Relaxed structures: SiGeO4

In SiGeO4, every Si atom was replaced by Ti, Zr, Hf or Pb. Each began in the structure of SiGeO4, and the atoms and the lattice relaxed within its symmetry.

SiGeO4 (Cmmm), relaxed in PBE (Quantum ESPRESSO):
{"group": "Cmmm", "cell": {"a": 6.11, "b": 6.182, "c": 2.791}, "sites": [["Ge", "2a", 0, 0, 0], ["O", "4h", 0.2023, 0, 0.5], ["O", "4i", 0, 0.3149, 0], ["Si", "2c", 0, 0.5, 0.5]]}

HfGeO4 (Cmmm), relaxed in PBE (Quantum ESPRESSO):
{"group": "Cmmm", "cell": {"a": 6.549, "b": 6.692, "c": 3.07}, "sites": [["Ge", "2a", 0, 0, 0], ["Hf", "2c", 0, 0.5, 0.5], ["O", "4g", 0.209, 0.5, 0], ["O", "4j", 0, 0.1842, 0.5]]}

TiGeO4 (Cmmm), held on the lattice of SiGeO4, relaxed in PBE (Quantum ESPRESSO):
{"group": "Cmmm", "cell": {"a": 6.11, "b": 6.182, "c": 2.791}, "sites": [["Ge", "2a", 0, 0, 0], ["O", "4h", 0.1931, 0, 0.5], ["O", "4i", 0, 0.296, 0], ["Ti", "2c", 0, 0.5, 0.5]]}
